Relaxed structures: ScInSi2O7

One point defect at a time was put into ScInSi2O7: O vacancy (site 3 of 4); Si interstitial; Sc interstitial. The perfect cell has 33 atoms. Its lattice was held, and the atoms relaxed.

A neutral O vacancy (site 3 of 4) in ScInSi2O7 (C2), 33-atom cell, relaxed in r2SCAN:
{"group": "C2", "cell": {"a": 12.623, "b": 8.567, "c": 7.195, "beta": 93.87}, "sites": [["In", "2b", 0, 0.9755, 0.5], ["In", "4c", 0.1676, 0.4745, 0.1708], ["O", "4c", 0.0046, 0.5095, 0.2762], ["O", "4c", 0.0114, 0.8206, 0.2699], ["O", "4c", 0.0455, 0.1689, 0.6851], ["O", "4c", 0.1105, 0.6687, 0.9985], ["O", "4c", 0.158, 0.3214, 0.406], ["O", "4c", 0.1581, 0.0119, 0.9582], ["O", "4c", 0.1634, 0.0076, 0.3963], ["O", "4c", 0.1653, 0.3186, 0.9498], ["O", "4c", 0.1655, 0.6759, 0.6626], ["O", "4c", 0.228, 0.6653, 0.3292], ["Sc", "2b", 0, 0.3537, 0.5], ["Sc", "4c", 0.1684, 0.8535, 0.1682], ["Si", "4c", 0.062, 0.6672, 0.7829], ["Si", "4c", 0.0838, 0.1674, 0.9089], ["Si", "4c", 0.2295, 0.1657, 0.4526]]}

A neutral O vacancy (site 3 of 4) in ScInSi2O7 (C2), 33-atom cell, relaxed in PBE:
{"group": "C2", "cell": {"a": 12.757, "b": 8.661, "c": 7.249, "beta": 93.82}, "sites": [["In", "2b", 0, 0.9761, 0.5], ["In", "4c", 0.1655, 0.4745, 0.1716], ["O", "4c", 0.0035, 0.5093, 0.2782], ["O", "4c", 0.0116, 0.8197, 0.2708], ["O", "4c", 0.0454, 0.1698, 0.6862], ["O", "4c", 0.1101, 0.6694, 0.9981], ["O", "4c", 0.1555, 0.0123, 0.9627], ["O", "4c", 0.1573, 0.3205, 0.4075], ["O", "4c", 0.1638, 0.007, 0.3957], ["O", "4c", 0.1653, 0.319, 0.9509], ["O", "4c", 0.1659, 0.6769, 0.6621], ["O", "4c", 0.2282, 0.665, 0.3282], ["Sc", "2b", 0, 0.3523, 0.5], ["Sc", "4c", 0.1672, 0.8533, 0.1678], ["Si", "4c", 0.0623, 0.6672, 0.7816], ["Si", "4c", 0.0834, 0.1683, 0.9108], ["Si", "4c", 0.2293, 0.1652, 0.453]]}

A neutral Si interstitial in ScInSi2O7 (C2), 33-atom cell, relaxed in r2SCAN:
34
Lattice="5.5496 0 4.579 4.3364 -4.2833 -4.5858 4.3364 4.2833 -4.5858" pbc="T T T"
Si 9.787 0.148 -7.354
O 8.213 0.113 -6.952
Si 6.668 0.131 -6.514
O 10.529 0.127 -5.915
O 6.418 1.533 -5.745
O 6.204 -1.045 -5.501
In 7.675 -2.498 -4.858
Sc 7.665 2.706 -4.473
O 9.142 -1.368 -3.75
O 5.659 -2.824 -3.704
O 8.888 1.279 -3.604
O 5.927 3.078 -3.509
O 11.42 -0.004 -3.335
O 4.627 0.082 -3.074
Si 3.77 1.63 -2.864
Si 8.669 -0.124 -2.819
O 7.102 -0.505 -2.636
Si 5.737 -0.176 -1.865
O 9.344 0.002 -1.352
O 8.19 2.956 -1.325
O 2.741 -0.185 -1.237
O 8.738 -2.928 -1.049
O 5.232 -1.422 -0.979
O 5.875 1.117 -0.961
In 9.993 2.028 -0.606
Sc 9.892 -1.518 -0.051
Sc 6.635 2.664 -0.063
In 6.581 -2.655 0.008
O 7.939 -1.361 0.907
O 3.871 0.225 1.095
O 7.635 1.223 1.316
Si 7.463 -0.265 1.988
O 5.939 -0.557 2.406
Si 4.39 0.054 2.592

A neutral Si interstitial in ScInSi2O7 (C2), 33-atom cell, relaxed in PBE:
34
Lattice="5.5896 0 4.6151 4.3799 -4.3306 -4.6368 4.3799 4.3306 -4.6368" pbc="T T T"
Si 9.872 0.143 -7.444
O 8.286 0.042 -7.036
Si 6.729 0.119 -6.587
O 10.625 0.134 -5.993
O 6.51 1.537 -5.807
O 6.249 -1.071 -5.572
In 7.733 -2.528 -4.909
Sc 7.732 2.749 -4.53
O 9.226 -1.371 -3.817
O 5.672 -2.858 -3.745
O 8.935 1.299 -3.651
O 5.99 3.114 -3.554
O 11.506 0 -3.382
O 4.678 0.066 -3.106
Si 8.743 -0.123 -2.866
Si 3.826 1.634 -2.879
O 7.169 -0.537 -2.667
Si 5.802 -0.175 -1.886
O 9.427 -0.006 -1.387
O 2.765 -0.192 -1.261
O 8.278 3.023 -1.298
O 8.829 -2.941 -1.08
O 5.283 -1.411 -0.968
O 5.953 1.156 -1.012
In 10.093 2.038 -0.615
Sc 9.967 -1.532 -0.077
Sc 6.684 2.702 -0.08
In 6.627 -2.684 0.004
O 8.005 -1.371 0.895
O 3.892 0.225 1.111
O 7.711 1.244 1.305
Si 7.524 -0.26 1.982
O 5.987 -0.557 2.404
Si 4.431 0.067 2.621

A neutral Sc interstitial in ScInSi2O7 (C2), 33-atom cell, spin-polarized, relaxed in r2SCAN:
34
Lattice="5.5496 0 4.579 4.3364 -4.2833 -4.5858 4.3364 4.2833 -4.5858" pbc="T T T"
O 8.184 -0.572 -7.41
Si 9.768 -0.115 -7.444
Si 6.825 -0.055 -6.716
O 7.06 1.375 -6.004
O 10.145 0.159 -5.898
O 6.333 -1.022 -5.476
In 7.484 -2.58 -4.634
Sc 10.567 -1.522 -4.639
Sc 6.09 0.895 -4.265
O 5.539 -3.046 -3.759
O 8.726 -1.139 -3.696
O 6.157 2.895 -3.534
O 9.091 1.486 -3.442
O 11.288 -0.069 -3.315
O 4.872 -0.365 -3.11
Si 8.664 0.127 -2.678
O 7.073 0.379 -2.332
Si 5.574 0.079 -1.737
O 2.839 0.081 -1.366
O 9.367 -0.199 -1.289
O 5.082 1.481 -1.109
O 7.955 3.014 -1.144
O 8.544 -2.991 -0.919
O 5.523 -1.115 -0.708
In 6.625 -2.662 0.048
Sc 9.742 -1.622 0.05
Sc 3.567 -1.462 -0.031
In 9.183 1.85 0.111
O 7.885 -1.242 0.977
O 7.218 1.331 1.097
O 3.871 0.233 1.248
Si 7.372 -0.052 1.962
O 5.953 -0.435 2.642
Si 4.392 -0.025 2.737

A neutral Sc interstitial in ScInSi2O7 (C2), 33-atom cell, spin-polarized, relaxed in PBE:
34
Lattice="5.5896 0 4.6151 4.3799 -4.3306 -4.6368 4.3799 4.3306 -4.6368" pbc="T T T"
O 8.267 -0.556 -7.493
Si 9.87 -0.11 -7.541
Si 6.898 -0.042 -6.782
O 10.253 0.146 -5.979
O 7.119 1.394 -6.042
O 6.404 -1.022 -5.531
In 7.559 -2.607 -4.689
Sc 10.678 -1.54 -4.699
Sc 6.149 0.891 -4.306
O 5.589 -3.07 -3.807
O 8.83 -1.168 -3.743
O 6.201 2.925 -3.604
O 9.143 1.489 -3.518
O 11.386 -0.064 -3.354
O 4.909 -0.362 -3.151
Si 8.747 0.116 -2.726
O 7.134 0.357 -2.381
Si 5.622 0.074 -1.762
O 2.867 0.084 -1.387
O 9.449 -0.199 -1.318
O 8.029 3.054 -1.158
O 5.149 1.492 -1.121
O 8.629 -3.014 -0.943
O 5.553 -1.134 -0.725
In 6.679 -2.695 0.031
Sc 9.816 -1.626 0.036
Sc 3.589 -1.462 -0.036
In 9.27 1.871 0.115
O 7.95 -1.255 0.979
O 7.262 1.345 1.101
O 3.887 0.225 1.26
Si 7.424 -0.049 1.967
O 5.997 -0.447 2.657
Si 4.425 -0.02 2.764
